Relaxed structures: TaMn2Ge

Films of TaMn2Ge with (110) faces were cut to different thicknesses. Each has the bulk's composition, and bare surfaces. Indices refer to the conventional cell of the ordered crystal (Fm-3m). The in-plane lattice was held at the bulk's, and all atoms relaxed.

TaMn2Ge (Fm-3m), spin-polarized, relaxed in r2SCAN:
{"group": "Fm-3m", "cell": {"a": 6.141}, "sites": [["Ge", "4b", 0, 0, 0.5], ["Mn", "8c", 0.25, 0.25, 0.25], ["Ta", "4a", 0, 0, 0]]}

TaMn2Ge (Fm-3m), spin-polarized, relaxed in PBEsol:
{"group": "Fm-3m", "cell": {"a": 5.883}, "sites": [["Ge", "4b", 0, 0, 0.5], ["Mn", "8c", 0.25, 0.25, 0.25], ["Ta", "4a", 0, 0, 0]]}

TaMn2Ge (Fm-3m), spin-polarized, relaxed in r2SCAN+rVV10:
{"group": "Fm-3m", "cell": {"a": 6.118}, "sites": [["Ge", "4b", 0, 0, 0.5], ["Mn", "8c", 0.25, 0.25, 0.25], ["Ta", "4a", 0, 0, 0]]}

The (110) surface of TaMn2Ge (Fm-3m), 4.2 Å film, spin-polarized, relaxed in r2SCAN:
8
Lattice="4.3423 0 0 0 6.141 0 0 0 15.08" pbc="T T F"
Ge 2.171 0 6.349
Ta 2.171 3.07 6.409
Mn 0 1.435 6.546
Mn 0 4.706 6.546
Mn 2.171 1.635 8.534
Mn 2.171 4.506 8.534
Ta 0 0 8.671
Ge 0 3.07 8.731

The (110) surface of TaMn2Ge (Fm-3m), 4.2 Å film, spin-polarized, relaxed in PBEsol:
8
Lattice="4.16 0 0 0 5.8831 0 0 0 15.08" pbc="T T F"
Ge 2.08 0 6.322
Ta 2.08 2.942 6.402
Mn 0 1.363 6.653
Mn 0 4.52 6.653
Mn 2.08 1.578 8.427
Mn 2.08 4.305 8.427
Ta 0 0 8.678
Ge 0 2.942 8.758

The (110) surface of TaMn2Ge (Fm-3m), 4.2 Å film, spin-polarized, relaxed in r2SCAN+rVV10:
8
Lattice="4.3258 0 0 0 6.1176 0 0 0 15.08" pbc="T T F"
Ge 2.163 0 6.351
Ta 2.163 3.059 6.409
Mn 0 1.431 6.55
Mn 0 4.686 6.55
Mn 2.163 1.628 8.53
Mn 2.163 4.49 8.53
Ta 0 0 8.671
Ge 0 3.059 8.729

The (110) surface of TaMn2Ge (Fm-3m), 6.2 Å film, spin-polarized, relaxed in r2SCAN:
12
Lattice="4.3423 0 0 0 6.141 0 0 0 17.16" pbc="T T F"
Mn 0 1.564 6.363
Mn 0 4.577 6.363
Ge 2.171 0 6.519
Ta 2.171 3.07 6.456
Ta 0 0 8.58
Mn 2.171 1.644 8.58
Ge 0 3.07 8.58
Mn 2.171 4.497 8.58
Ge 2.171 0 10.641
Ta 2.171 3.07 10.704
Mn 0 1.564 10.797
Mn 0 4.577 10.797

The (110) surface of TaMn2Ge (Fm-3m), 6.2 Å film, spin-polarized, relaxed in PBEsol:
12
Lattice="4.16 0 0 0 5.8831 0 0 0 17.16" pbc="T T F"
Ge 2.08 0 6.393
Mn 0 1.443 6.549
Ta 2.08 2.942 6.492
Mn 0 4.44 6.549
Ta 0 0 8.58
Mn 2.08 1.512 8.58
Ge 0 2.942 8.58
Mn 2.08 4.371 8.58
Mn 0 1.443 10.611
Mn 0 4.44 10.611
Ta 2.08 2.942 10.668
Ge 2.08 0 10.767

The (110) surface of TaMn2Ge (Fm-3m), 6.2 Å film, spin-polarized, relaxed in r2SCAN+rVV10:
12
Lattice="4.3258 0 0 0 6.1176 0 0 0 17.16" pbc="T T F"
Mn 0 1.555 6.369
Mn 0 4.563 6.369
Ge 2.163 0 6.525
Ta 2.163 3.059 6.459
Ta 0 0 8.58
Mn 2.163 1.64 8.58
Ge 0 3.059 8.58
Mn 2.163 4.477 8.58
Ge 2.163 0 10.635
Ta 2.163 3.059 10.701
Mn 0 1.555 10.791
Mn 0 4.563 10.791

The (110) surface of TaMn2Ge (Fm-3m), 8.3 Å film, spin-polarized, relaxed in r2SCAN:
16
Lattice="4.3423 0 0 0 6.141 0 0 0 19.24" pbc="T T F"
Mn 0 1.588 6.314
Mn 0 4.553 6.314
Ge 2.171 0 6.439
Ta 2.171 3.07 6.406
Ta 0 0 8.512
Mn 2.171 1.611 8.532
Mn 2.171 4.53 8.532
Ge 0 3.07 8.598
Ge 2.171 0 10.642
Mn 0 1.46 10.708
Ta 2.171 3.07 10.728
Mn 0 4.681 10.708
Ta 0 0 12.834
Ge 0 3.07 12.801
Mn 2.171 1.483 12.926
Mn 2.171 4.658 12.926

The (110) surface of TaMn2Ge (Fm-3m), 8.3 Å film, spin-polarized, relaxed in PBEsol:
16
Lattice="4.16 0 0 0 5.8831 0 0 0 19.24" pbc="T T F"
Ge 2.08 0 6.361
Ta 2.08 2.942 6.457
Mn 0 1.435 6.584
Mn 0 4.449 6.584
Mn 2.08 1.5 8.52
Mn 2.08 4.383 8.52
Ta 0 0 8.627
Ge 0 2.942 8.611
Ge 2.08 0 10.629
Ta 2.08 2.942 10.613
Mn 0 1.441 10.72
Mn 0 4.442 10.72
Mn 2.08 1.507 12.656
Mn 2.08 4.376 12.656
Ta 0 0 12.783
Ge 0 2.942 12.879

The (110) surface of TaMn2Ge (Fm-3m), 8.3 Å film, spin-polarized, relaxed in r2SCAN+rVV10:
16
Lattice="4.3258 0 0 0 6.1176 0 0 0 19.24" pbc="T T F"
Mn 0 1.578 6.326
Mn 0 4.54 6.326
Ge 2.163 0 6.447
Ta 2.163 3.059 6.416
Ta 0 0 8.517
Mn 2.163 1.603 8.538
Mn 2.163 4.514 8.538
Ge 0 3.059 8.598
Ge 2.163 0 10.642
Mn 0 1.455 10.702
Ta 2.163 3.059 10.723
Mn 0 4.662 10.702
Ta 0 0 12.824
Ge 0 3.059 12.793
Mn 2.163 1.481 12.914
Mn 2.163 4.637 12.914

The (110) surface of TaMn2Ge (Fm-3m), 10.4 Å film, spin-polarized, relaxed in r2SCAN:
20
Lattice="4.3423 0 0 0 6.141 0 0 0 21.32" pbc="T T F"
Mn 0 1.588 6.252
Mn 0 4.553 6.252
Ge 2.171 0 6.37
Ta 2.171 3.07 6.368
Ta 0 0 8.455
Mn 2.171 1.577 8.482
Ge 0 3.07 8.536
Mn 2.171 4.564 8.482
Ge 2.171 0 10.66
Mn 0 1.477 10.66
Ta 2.171 3.07 10.66
Mn 0 4.664 10.66
Mn 2.171 1.577 12.838
Ge 0 3.07 12.784
Mn 2.171 4.564 12.838
Ta 0 0 12.865
Ge 2.171 0 14.95
Ta 2.171 3.07 14.952
Mn 0 1.588 15.068
Mn 0 4.553 15.068

The (110) surface of TaMn2Ge (Fm-3m), 10.4 Å film, spin-polarized, relaxed in PBEsol:
20
Lattice="4.16 0 0 0 5.8831 0 0 0 21.32" pbc="T T F"
Ge 2.08 0 6.389
Ta 2.08 2.942 6.464
Mn 0 1.448 6.572
Mn 0 4.435 6.572
Mn 2.08 1.499 8.531
Mn 2.08 4.384 8.531
Ta 0 0 8.614
Ge 0 2.942 8.606
Ge 2.08 0 10.66
Mn 0 1.469 10.66
Ta 2.08 2.942 10.66
Mn 0 4.415 10.66
Ta 0 0 12.706
Ge 0 2.942 12.714
Mn 2.08 1.499 12.789
Mn 2.08 4.384 12.789
Mn 0 1.448 14.748
Mn 0 4.435 14.748
Ge 2.08 0 14.931
Ta 2.08 2.942 14.856

The (110) surface of TaMn2Ge (Fm-3m), 10.4 Å film, spin-polarized, relaxed in r2SCAN+rVV10:
20
Lattice="4.3258 0 0 0 6.1176 0 0 0 21.32" pbc="T T F"
Mn 0 1.579 6.272
Mn 0 4.539 6.272
Ge 2.163 0 6.384
Ta 2.163 3.059 6.38
Ta 0 0 8.467
Mn 2.163 1.571 8.49
Ge 0 3.059 8.542
Mn 2.163 4.546 8.49
Ge 2.163 0 10.66
Mn 0 1.474 10.66
Ta 2.163 3.059 10.66
Mn 0 4.644 10.66
Mn 2.163 1.571 12.83
Ge 0 3.059 12.778
Mn 2.163 4.546 12.83
Ta 0 0 12.853
Ge 2.163 0 14.936
Ta 2.163 3.059 14.94
Mn 0 1.579 15.048
Mn 0 4.539 15.048
